Relaxed structures: Nb3Rh

In Nb3Rh, one Nb atom in 24 (next to 8 Nb) was replaced by Ti or W. All runs used one cell of 32 atoms, in which the atoms and the lattice relaxed.

Nb3Rh (P4/mmm), relaxed in HSE06:
{"group": "P4/mmm", "cell": {"a": 4.514, "c": 3.256}, "sites": [["Nb", "1a", 0, 0, 0], ["Nb", "2e", 0, 0.5, 0.5], ["Rh", "1c", 0.5, 0.5, 0]]}

Ti substituting for Nb (next to 8 Nb) in Nb3Rh (P4/mmm), 1 in 24, relaxed in r2SCAN:
{"group": "I4/mmm", "cell": {"a": 9.048, "c": 13.095}, "sites": [["Nb", "2b", 0, 0, 0.5], ["Nb", "4c", 0, 0.5, 0], ["Nb", "4d", 0, 0.5, 0.25], ["Nb", "4e", 0, 0, 0.2494], ["Nb", "16n", 0, 0.2495, 0.3755], ["Nb", "16n", 0, 0.2506, 0.1254], ["Rh", "8f", 0.25, 0.25, 0.25], ["Rh", "8h", 0.2471, 0.2471, 0], ["Ti", "2a", 0, 0, 0]]}

Ti substituting for Nb (next to 8 Nb) in Nb3Rh (P4/mmm), 1 in 24, relaxed in PBEsol:
{"group": "I4/mmm", "cell": {"a": 8.982, "c": 12.98}, "sites": [["Nb", "2b", 0, 0, 0.5], ["Nb", "4c", 0, 0.5, 0], ["Nb", "4d", 0, 0.5, 0.25], ["Nb", "4e", 0, 0, 0.2495], ["Nb", "16n", 0, 0.2496, 0.3755], ["Nb", "16n", 0, 0.2504, 0.1253], ["Rh", "8f", 0.25, 0.25, 0.25], ["Rh", "8h", 0.2474, 0.2474, 0], ["Ti", "2a", 0, 0, 0]]}

Ti substituting for Nb (next to 8 Nb) in Nb3Rh (P4/mmm), 1 in 24, relaxed in HSE06:
{"group": "I4/mmm", "cell": {"a": 9.012, "c": 13.028}, "sites": [["Nb", "2b", 0, 0, 0.5], ["Nb", "4c", 0, 0.5, 0], ["Nb", "4d", 0, 0.5, 0.25], ["Nb", "4e", 0, 0, 0.2491], ["Nb", "16n", 0, 0.2494, 0.3754], ["Nb", "16n", 0, 0.2508, 0.1253], ["Rh", "8f", 0.25, 0.25, 0.25], ["Rh", "8h", 0.2477, 0.2477, 0], ["Ti", "2a", 0, 0, 0]]}

W substituting for Nb (next to 8 Nb) in Nb3Rh (P4/mmm), 1 in 24, relaxed in r2SCAN:
{"group": "I4/mmm", "cell": {"a": 9.056, "c": 13.07}, "sites": [["Nb", "2b", 0, 0, 0.5], ["Nb", "4c", 0, 0.5, 0], ["Nb", "4d", 0, 0.5, 0.25], ["Nb", "4e", 0, 0, 0.2492], ["Nb", "16n", 0, 0.2482, 0.1239], ["Nb", "16n", 0, 0.2507, 0.3743], ["Rh", "8f", 0.25, 0.25, 0.25], ["Rh", "8h", 0.2499, 0.2499, 0.5], ["W", "2a", 0, 0, 0]]}

W substituting for Nb (next to 8 Nb) in Nb3Rh (P4/mmm), 1 in 24, relaxed in PBEsol:
{"group": "I4/mmm", "cell": {"a": 8.992, "c": 12.957}, "sites": [["Nb", "2b", 0, 0, 0.5], ["Nb", "4c", 0, 0.5, 0], ["Nb", "4d", 0, 0.5, 0.25], ["Nb", "4e", 0, 0, 0.2492], ["Nb", "16n", 0, 0.2484, 0.124], ["Nb", "16n", 0, 0.2507, 0.3743], ["Rh", "8f", 0.25, 0.25, 0.25], ["Rh", "8h", 0.2495, 0.2495, 0.5], ["W", "2a", 0, 0, 0]]}

W substituting for Nb (next to 8 Nb) in Nb3Rh (P4/mmm), 1 in 24, relaxed in HSE06:
{"group": "I4/mmm", "cell": {"a": 9.021, "c": 13.007}, "sites": [["Nb", "2b", 0, 0, 0.5], ["Nb", "4c", 0, 0.5, 0], ["Nb", "4d", 0, 0.5, 0.25], ["Nb", "4e", 0, 0, 0.2493], ["Nb", "16n", 0, 0.2485, 0.1242], ["Nb", "16n", 0, 0.2507, 0.3743], ["Rh", "8f", 0.25, 0.25, 0.25], ["Rh", "8h", 0.2492, 0.2492, 0], ["W", "2a", 0, 0, 0]]}
